Relaxed structures: Ti2SiGe3

Films of Ti2SiGe3 with (100) faces were cut to different thicknesses. Each has the bulk's composition, and bare surfaces. Indices refer to the conventional cell of the ordered crystal (C2). The in-plane lattice was held at the bulk's, and all atoms relaxed.

Ti2SiGe3 (C2), relaxed in PBEsol (VASP):
{"group": "C2", "cell": {"a": 4.933, "b": 8.446, "c": 4.989, "beta": 119.58}, "sites": [["Ge", "2a", 0, 0.1685, 0], ["Ge", "2a", 0, 0.8349, 0], ["Ge", "2b", 0, 0.5817, 0.5], ["Si", "2b", 0, 0.9162, 0.5], ["Ti", "2a", 0, 0.499, 0], ["Ti", "2b", 0, 0.2496, 0.5]]}

Ti2SiGe3 (C2), relaxed in PBE (SIESTA):
{"group": "C2", "cell": {"a": 5.017, "b": 8.585, "c": 5.066, "beta": 119.62}, "sites": [["Ge", "2a", 0, 0.169, 0], ["Ge", "2a", 0, 0.8348, 0], ["Ge", "2b", 0, 0.5813, 0.5], ["Si", "2b", 0, 0.9166, 0.5], ["Ti", "2a", 0, 0.4987, 0], ["Ti", "2b", 0, 0.2494, 0.5]]}

The (100) surface of Ti2SiGe3 (C2), 4.3 Å film, relaxed in PBEsol (VASP):
12
Lattice="8.4452 0 0 0 4.9895 0 0 0 15.1466" pbc="T T F"
Ge 5.976 1.601 6.119
Ge 7.961 3.658 6.416
Si 4.557 4.508 6.378
Ge 2.594 1.198 6.547
Ti 2.081 3.686 6.826
Ti 0.056 1.117 7.058
Ti 4.279 2.535 8.089
Ti 6.303 4.956 8.321
Ge 6.817 2.454 8.6
Ge 3.739 4.984 8.73
Si 0.334 4.133 8.769
Ge 1.753 2.051 9.028

The (100) surface of Ti2SiGe3 (C2), 4.3 Å film, relaxed in PBE (SIESTA):
12
Lattice="8.5851 0 0 0 5.0655 0 0 0 15.1466" pbc="T T F"
Ge 6.089 1.672 6.065
Ge 8.101 3.705 6.359
Si 4.603 4.616 6.368
Ge 2.632 1.235 6.525
Ti 2.115 3.757 6.869
Ti 0.068 1.124 7.067
Ti 4.361 2.584 8.079
Ti 6.407 5.016 8.278
Ge 6.925 2.472 8.622
Ge 3.809 0.003 8.787
Si 0.311 4.157 8.779
Ge 1.796 2.036 9.082

The (100) surface of Ti2SiGe3 (C2), 6.4 Å film, relaxed in PBEsol (VASP):
18
Lattice="8.4452 0 0 0 4.9895 0 0 0 17.2933" pbc="T T F"
Ge 2.73 1.251 6.365
Ge 7.871 3.759 6.406
Ge 5.753 1.463 6.492
Ti 0.035 1.227 6.596
Ti 2.105 3.731 6.579
Si 4.768 3.994 6.649
Ge 1.415 2.435 8.647
Ti 4.185 2.435 8.647
Ge 7.052 2.435 8.647
Si 0.692 4.929 8.647
Ge 3.432 4.929 8.647
Ti 6.371 4.929 8.647
Si 4.768 0.875 10.644
Ti 2.105 1.138 10.714
Ti 0.035 3.642 10.698
Ge 5.753 3.407 10.801
Ge 7.871 1.11 10.887
Ge 2.73 3.618 10.928

The (100) surface of Ti2SiGe3 (C2), 6.4 Å film, relaxed in PBE (SIESTA):
18
Lattice="8.5851 0 0 0 5.0655 0 0 0 17.2933" pbc="T T F"
Ge 2.768 1.27 6.287
Ge 8.02 3.809 6.334
Ge 5.849 1.506 6.443
Ti 0.034 1.236 6.575
Ti 2.153 3.786 6.554
Si 4.836 4.082 6.633
Ge 1.448 2.472 8.647
Ti 4.256 2.472 8.647
Ge 7.174 2.472 8.647
Si 0.692 5.005 8.647
Ge 3.457 5.005 8.647
Ti 6.478 5.005 8.647
Si 4.836 0.861 10.661
Ti 2.153 1.158 10.739
Ti 0.034 3.708 10.718
Ge 5.849 3.437 10.85
Ge 8.02 1.135 10.96
Ge 2.768 3.674 11.006

The (100) surface of Ti2SiGe3 (C2), 8.6 Å film, relaxed in PBEsol (VASP):
24
Lattice="8.4452 0 0 0 4.9895 0 0 0 19.4399" pbc="T T F"
Ge 5.804 1.426 6.338
Ge 2.681 1.199 6.45
Ge 7.947 3.733 6.434
Ti 0.045 1.192 6.641
Si 4.68 4.078 6.564
Ti 2.114 3.68 6.661
Ti 4.24 2.423 8.522
Ge 7.022 2.449 8.538
Ti 6.333 4.927 8.514
Ge 1.408 2.32 8.722
Si 0.702 4.808 8.699
Ge 3.471 4.941 8.693
Ge 7.693 1.146 10.747
Si 4.924 1.279 10.741
Ge 5.631 3.766 10.718
Ti 2.11 1.16 10.926
Ge 2.799 3.637 10.902
Ti 0.018 3.664 10.918
Ti 6.337 2.406 12.779
Ti 4.268 4.894 12.799
Si 0.458 2.009 12.875
Ge 3.725 2.354 13.006
Ge 6.904 4.887 12.99
Ge 1.582 4.66 13.102

The (100) surface of Ti2SiGe3 (C2), 8.6 Å film, relaxed in PBE (SIESTA):
24
Lattice="8.5851 0 0 0 5.0655 0 0 0 19.4399" pbc="T T F"
Ge 5.912 1.389 6.161
Ge 8.109 3.779 6.316
Ge 2.745 1.18 6.4
Si 4.723 4.224 6.537
Ti 0.072 1.191 6.608
Ti 2.168 3.703 6.647
Ge 7.096 2.486 8.421
Ti 4.31 2.445 8.469
Ti 6.442 5.001 8.477
Ge 1.439 2.318 8.723
Si 0.688 4.836 8.683
Ge 3.515 5 8.73
Ge 7.807 1.179 10.71
Ge 5.731 3.862 10.717
Si 4.981 1.344 10.757
Ti 2.15 1.179 10.963
Ti 0.018 3.735 10.971
Ge 2.803 3.693 11.019
Ti 6.461 2.477 12.793
Ti 4.364 4.988 12.832
Si 0.431 1.956 12.903
Ge 7.038 4.999 13.039
Ge 3.816 2.4 13.124
Ge 1.619 4.79 13.279
